Relaxed structures: LiGaSe2

In LiGaSe2, every Ga atom was replaced by Al or In. Each began in the structure of LiGaSe2, and the atoms and the lattice relaxed within its symmetry.

LiGaSe2 (I-42d), relaxed in r2SCAN+D4 (our DFT code):
{"group": "I-42d", "cell": {"a": 5.837, "c": 10.797}, "sites": [["Ga", "4b", 0, 0, 0.5], ["Li", "4a", 0, 0, 0], ["Se", "8d", 0.2329, 0.75, 0.625]]}

LiAlSe2 (I-42d), relaxed in WC (GPAW):
{"group": "I-42d", "cell": {"a": 5.886, "c": 10.676}, "sites": [["Al", "4b", 0, 0, 0.5], ["Li", "4a", 0, 0, 0], ["Se", "8d", 0.2282, 0.75, 0.625]]}

LiAlSe2 (I-42d), relaxed in r2SCAN+D4 (our DFT code):
{"group": "I-42d", "cell": {"a": 5.839, "c": 10.737}, "sites": [["Al", "4b", 0, 0, 0.5], ["Li", "4a", 0, 0, 0], ["Se", "8d", 0.2284, 0.75, 0.625]]}

LiInSe2 (I-42d), relaxed in WC (GPAW):
{"group": "I-42d", "cell": {"a": 5.972, "c": 11.665}, "sites": [["In", "4b", 0, 0, 0.5], ["Li", "4a", 0, 0, 0], ["Se", "8d", 0.2428, 0.75, 0.125]]}

LiInSe2 (I-42d), relaxed in r2SCAN+D4 (our DFT code):
{"group": "I-42d", "cell": {"a": 5.958, "c": 11.702}, "sites": [["In", "4b", 0, 0, 0.5], ["Li", "4a", 0, 0, 0], ["Se", "8d", 0.2417, 0.75, 0.125]]}

LiInSe2 (I-42d), held on the lattice of LiGaSe2, relaxed in r2SCAN (our DFT code):
{"group": "I-42d", "cell": {"a": 5.872, "c": 10.832}, "sites": [["In", "4b", 0, 0, 0.5], ["Li", "4a", 0, 0, 0], ["Se", "8d", 0.2311, 0.75, 0.125]]}

LiInSe2 (I-42d), held on the lattice of LiGaSe2, relaxed in PBEsol (our DFT code):
{"group": "I-42d", "cell": {"a": 5.843, "c": 10.78}, "sites": [["In", "4b", 0, 0, 0.5], ["Li", "4a", 0, 0, 0], ["Se", "8d", 0.2288, 0.75, 0.125]]}

LiInSe2 (I-42d), held on the lattice of LiGaSe2, relaxed in WC (GPAW):
{"group": "I-42d", "cell": {"a": 5.884, "c": 10.798}, "sites": [["In", "4b", 0, 0, 0.5], ["Li", "4a", 0, 0, 0], ["Se", "8d", 0.232, 0.75, 0.125]]}

LiInSe2 (I-42d), held on the lattice of LiGaSe2, relaxed in r2SCAN+D4 (our DFT code):
{"group": "I-42d", "cell": {"a": 5.837, "c": 10.796}, "sites": [["In", "4b", 0, 0, 0.5], ["Li", "4a", 0, 0, 0], ["Se", "8d", 0.2293, 0.75, 0.125]]}
